Ni3B2 (Immm)

Ni3B2 was modelled from Fe3B2 (Immm) by replacing Fe by Ni.

Method
The geometry is from r2SCAN (VASP, 520 eV cutoff) under symmetry constraints. Single-point runs followed with the hybrid HSE06 (VASP). Values from PBEsol (VASP) and the machine-learned potential PET-OMat-S follow a separate relaxation.

Computing times, on virtual CPUs of a shared AMD EPYC server
Method | k-points | One run
r2SCAN (VASP) | 13×13×13 | not given
r2SCAN (GPAW) | 13×13×13 | 9.5 min on 8 CPUs
PBEsol (VASP) | 13×13×13 | not given
MS-PBEl (VASP) | 13×13×13 | not given
r2SCAN+rVV10 (VASP) | 13×13×13 | not given
HSE06 (VASP) | 10×10×10 | not given
PET-OMat-S | n/a | under 1 s on 1 CPU
One run is the wall time to compute the 5-atom cell from scratch, at fixed geometry with those k-points, plus any analysis of its bands, orbitals and charges, which differs between methods. HSE06 (VASP) takes its exact exchange from every second k-point along each axis.

The properties listed below are for a state with no moment on Ni. HSE06 tends to make a metal's bands too wide and its moments too large, so a GGA is often nearer to measurement. The density of states is a broadened average over interpolated bands, and can be 20% or more from the value at the Fermi level itself.

Structure
{"space_group": "Immm (No. 71)", "abc_angstrom": [3.052, 4.407, 6.249], "angles": [90, 90, 90], "sites": [["B", "4h", 0, 0.2004, 0.5], ["Ni", "2a", 0, 0, 0], ["Ni", "4j", 0, 0.5, 0.1957]]}

Properties
Property | r2SCAN | HSE06 | PBEsol | PET-OMat-S
Formation energy (eV/atom) | −0.227 | n/a | −0.287 | −0.213
Volume per atom (Å³) | 8.40 | n/a | 8.34 | 8.57
Bulk modulus (GPa) | n/a | n/a | n/a | 244
Density of states at E_F (states/eV per atom) | 0.37 | 0.21 | 0.41 | n/a
Highest phonon at Γ (cm⁻¹) | n/a | n/a | 760 | 733

It has no band gap in r2SCAN, and the states at the Fermi level are mainly Ni d. It has none in HSE06 either.

Stability
At 0 K, PBEsol finds no imaginary vibration at the zone centre, though PET-OMat-S finds it unstable, with imaginary vibration in a supercell of 40 atoms (down to 71i cm⁻¹).